Relaxed structures: Pd4Cd3Al

In Pd4Cd3Al, every Pd atom was replaced by Ni or Pt. Each began in the structure of Pd4Cd3Al, and the atoms and the lattice relaxed within its symmetry.

Pd4Cd3Al (I4/mmm), relaxed in vdW-DF-cx (VASP):
{"group": "I4/mmm", "cell": {"a": 4.233, "c": 14.373}, "sites": [["Al", "2b", 0, 0, 0.5], ["Cd", "2a", 0, 0, 0], ["Cd", "4e", 0, 0, 0.2493], ["Pd", "8g", 0, 0.5, 0.1171]]}

Pd4Cd3Al (I4/mmm), relaxed in optPBE-vdW (VASP):
{"group": "I4/mmm", "cell": {"a": 4.329, "c": 14.519}, "sites": [["Al", "2b", 0, 0, 0.5], ["Cd", "2a", 0, 0, 0], ["Cd", "4e", 0, 0, 0.2493], ["Pd", "8g", 0, 0.5, 0.116]]}

Pd4Cd3Al (I4/mmm), relaxed in r2SCAN+rVV10 (our DFT code):
{"group": "I4/mmm", "cell": {"a": 4.262, "c": 14.129}, "sites": [["Al", "2b", 0, 0, 0.5], ["Cd", "2a", 0, 0, 0], ["Cd", "4e", 0, 0, 0.2496], ["Pd", "8g", 0, 0.5, 0.1169]]}

Pd4Cd3Al (I4/mmm), relaxed in HSE06 (our DFT code):
{"group": "I4/mmm", "cell": {"a": 4.348, "c": 13.907}, "sites": [["Al", "2b", 0, 0, 0.5], ["Cd", "2a", 0, 0, 0], ["Cd", "4e", 0, 0, 0.2495], ["Pd", "8g", 0, 0.5, 0.1159]]}

Pd4Cd3Al (I4/mmm), relaxed in LDA (SIESTA):
{"group": "I4/mmm", "cell": {"a": 4.192, "c": 14.082}, "sites": [["Al", "2b", 0, 0, 0.5], ["Cd", "2a", 0, 0, 0], ["Cd", "4e", 0, 0, 0.2494], ["Pd", "8g", 0, 0.5, 0.1176]]}

Ni4Cd3Al (I4/mmm), relaxed in PBEsol (our DFT code):
{"group": "I4/mmm", "cell": {"a": 4.082, "c": 13.221}, "sites": [["Al", "2b", 0, 0, 0.5], ["Cd", "2a", 0, 0, 0], ["Cd", "4e", 0, 0, 0.25], ["Ni", "8g", 0, 0.5, 0.1165]]}

Ni4Cd3Al (I4/mmm), relaxed in vdW-DF-cx (VASP):
{"group": "I4/mmm", "cell": {"a": 4.211, "c": 12.613}, "sites": [["Al", "2b", 0, 0, 0.5], ["Cd", "2a", 0, 0, 0], ["Cd", "4e", 0, 0, 0.2505], ["Ni", "8g", 0, 0.5, 0.116]]}

Ni4Cd3Al (I4/mmm), relaxed in r2SCAN+rVV10 (our DFT code):
{"group": "I4/mmm", "cell": {"a": 4.163, "c": 12.739}, "sites": [["Al", "2b", 0, 0, 0.5], ["Cd", "2a", 0, 0, 0], ["Cd", "4e", 0, 0, 0.2505], ["Ni", "8g", 0, 0.5, 0.1159]]}

Ni4Cd3Al (I4/mmm), relaxed in HSE06 (our DFT code):
{"group": "I4/mmm", "cell": {"a": 4.267, "c": 12.391}, "sites": [["Al", "2b", 0, 0, 0.5], ["Cd", "2a", 0, 0, 0], ["Cd", "4e", 0, 0, 0.2508], ["Ni", "8g", 0, 0.5, 0.1147]]}

Ni4Cd3Al (I4/mmm), relaxed in LDA (SIESTA):
{"group": "I4/mmm", "cell": {"a": 4.192, "c": 12.223}, "sites": [["Al", "2b", 0, 0, 0.5], ["Cd", "2a", 0, 0, 0], ["Cd", "4e", 0, 0, 0.2506], ["Ni", "8g", 0, 0.5, 0.116]]}

Pt4Cd3Al (I4/mmm), relaxed in vdW-DF-cx (VASP):
{"group": "I4/mmm", "cell": {"a": 4.152, "c": 15.086}, "sites": [["Al", "2b", 0, 0, 0.5], ["Cd", "2a", 0, 0, 0], ["Cd", "4e", 0, 0, 0.2488], ["Pt", "8g", 0, 0.5, 0.1174]]}

Pt4Cd3Al (I4/mmm), relaxed in optPBE-vdW (VASP):
{"group": "I4/mmm", "cell": {"a": 4.227, "c": 15.291}, "sites": [["Al", "2b", 0, 0, 0.5], ["Cd", "2a", 0, 0, 0], ["Cd", "4e", 0, 0, 0.2487], ["Pt", "8g", 0, 0.5, 0.1165]]}

Pt4Cd3Al (I4/mmm), relaxed in r2SCAN+rVV10 (our DFT code):
{"group": "I4/mmm", "cell": {"a": 4.151, "c": 14.992}, "sites": [["Al", "2b", 0, 0, 0.5], ["Cd", "2a", 0, 0, 0], ["Cd", "4e", 0, 0, 0.2488], ["Pt", "8g", 0, 0.5, 0.1172]]}

Pt4Cd3Al (I4/mmm), relaxed in LDA (SIESTA):
{"group": "I4/mmm", "cell": {"a": 4.109, "c": 14.896}, "sites": [["Al", "2b", 0, 0, 0.5], ["Cd", "2a", 0, 0, 0], ["Cd", "4e", 0, 0, 0.2487], ["Pt", "8g", 0, 0.5, 0.1178]]}

Ni4Cd3Al (I4/mmm), held on the lattice of Pd4Cd3Al, relaxed in r2SCAN (our DFT code):
{"group": "I4/mmm", "cell": {"a": 4.292, "c": 14.136}, "sites": [["Al", "2b", 0, 0, 0.5], ["Cd", "2a", 0, 0, 0], ["Cd", "4e", 0, 0, 0.2497], ["Ni", "8g", 0, 0.5, 0.1118]]}

Ni4Cd3Al (I4/mmm), held on the lattice of Pd4Cd3Al, relaxed in PBEsol (our DFT code):
{"group": "I4/mmm", "cell": {"a": 4.213, "c": 14.342}, "sites": [["Al", "2b", 0, 0, 0.5], ["Cd", "2a", 0, 0, 0], ["Cd", "4e", 0, 0, 0.2491], ["Ni", "8g", 0, 0.5, 0.1137]]}

Ni4Cd3Al (I4/mmm), held on the lattice of Pd4Cd3Al, relaxed in vdW-DF-cx (VASP):
{"group": "I4/mmm", "cell": {"a": 4.233, "c": 14.373}, "sites": [["Al", "2b", 0, 0, 0.5], ["Cd", "2a", 0, 0, 0], ["Cd", "4e", 0, 0, 0.2491], ["Ni", "8g", 0, 0.5, 0.1138]]}

Ni4Cd3Al (I4/mmm), held on the lattice of Pd4Cd3Al, relaxed in r2SCAN+rVV10 (our DFT code):
{"group": "I4/mmm", "cell": {"a": 4.262, "c": 14.129}, "sites": [["Al", "2b", 0, 0, 0.5], ["Cd", "2a", 0, 0, 0], ["Cd", "4e", 0, 0, 0.2496], ["Ni", "8g", 0, 0.5, 0.1128]]}

Ni4Cd3Al (I4/mmm), held on the lattice of Pd4Cd3Al, relaxed in HSE06 (our DFT code):
{"group": "I4/mmm", "cell": {"a": 4.348, "c": 13.908}, "sites": [["Al", "2b", 0, 0, 0.5], ["Cd", "2a", 0, 0, 0], ["Cd", "4e", 0, 0, 0.2498], ["Ni", "8g", 0, 0.5, 0.1104]]}

Ni4Cd3Al (I4/mmm), held on the lattice of Pd4Cd3Al, relaxed in LDA (SIESTA):
{"group": "I4/mmm", "cell": {"a": 4.192, "c": 14.083}, "sites": [["Al", "2b", 0, 0, 0.5], ["Cd", "2a", 0, 0, 0], ["Cd", "4e", 0, 0, 0.2488], ["Ni", "8g", 0, 0.5, 0.1137]]}
